Computed properties of SrCaPtZn (F-43m)

This crystal was modelled from SrCaPtAu (F-43m) by replacing Au by Zn.

How was it computed?
r2SCAN: meta-GGA DFT (our DFT code), gave the structure
HSE06: hybrid DFT (our DFT code), relaxed for itself

Computing times, on virtual CPUs of a shared AMD EPYC server
Method | k-points | One run
r2SCAN (our DFT code) | 10×10×10 | 41 s on 1 CPU
LAK (VASP) | 10×10×10 | not given
HSE06 (our DFT code) | 8×8×8 | 45 s on 4 CPUs
HISS+SOC (our DFT code) | 8×8×8 | 1.8 min on 16 CPUs
One run is the wall time to compute the 4-atom cell from scratch, at fixed geometry with those k-points, plus any analysis of its bands, orbitals and charges, which differs between methods.

The plasma energy is the unscreened one, from the bands' slopes on the Fermi surface, which was sampled on a fine grid of its own, and not on the k-mesh. It is not the plasmon's energy, which is shifted by transitions between bands. Among metals that have been measured, Drude fits to optical data mostly come within 10% of such values for simple and noble metals. They are up to about 40% lower for transition metals and their compounds, and lower still for strongly correlated ones. Spin-orbit coupling can matter with Pt: in tests on metals with 5d elements, it lowered the plasma energy by 5% typically and 17% at most. The resistivity is only the part that phonons cause in a perfect, ordered crystal, by the Boltzmann equation with harmonic phonons and no thermal expansion. In tests, half of 74 compounds measured 1.1 to 2 times r2SCAN's value, or 1.2 to 2.1 times PBEsol's, in part from their defects. A quarter measured more, carbides often several times as much, and a few about a third less than was computed. Spin-orbit coupling is left out, and can matter with Pt: in tests with Ta, W, Re, Ir and Pt, leaving it out put the resistivity 4 to 36% low. HSE06 tends to make a metal's bands too wide and its moments too large, so a GGA is often nearer to measurement.

What does the calculation predict?
Property | r2SCAN | HSE06
Formation energy (eV/atom) | −0.495 | −0.459
Volume per atom (Å³) | 24.18 | 24.92
Resistivity from phonons at 300 K (mean over directions), in μΩ cm | 20.0 | n/a
Drude plasma energy (mean over directions), in eV | 5.88 | n/a

It has no band gap in r2SCAN. It has none in HSE06 or HISS+SOC either. Local-orbital BLYP in the program SIESTA disagrees on the formation energy, giving −0.702 eV/atom.

What is known of its stability?
At 0 K, r2SCAN finds no imaginary vibration in a supercell of 32 atoms.

Where are the atoms?
The crystal is cubic, F-43m (No. 216), with a = 7.287 Å. Its sites are Ca 4b (0, 0, 1/2); Sr 4a (0, 0, 0); Pt 4c (1/4, 1/4, 1/4); Zn 4d (1/4, 1/4, 3/4).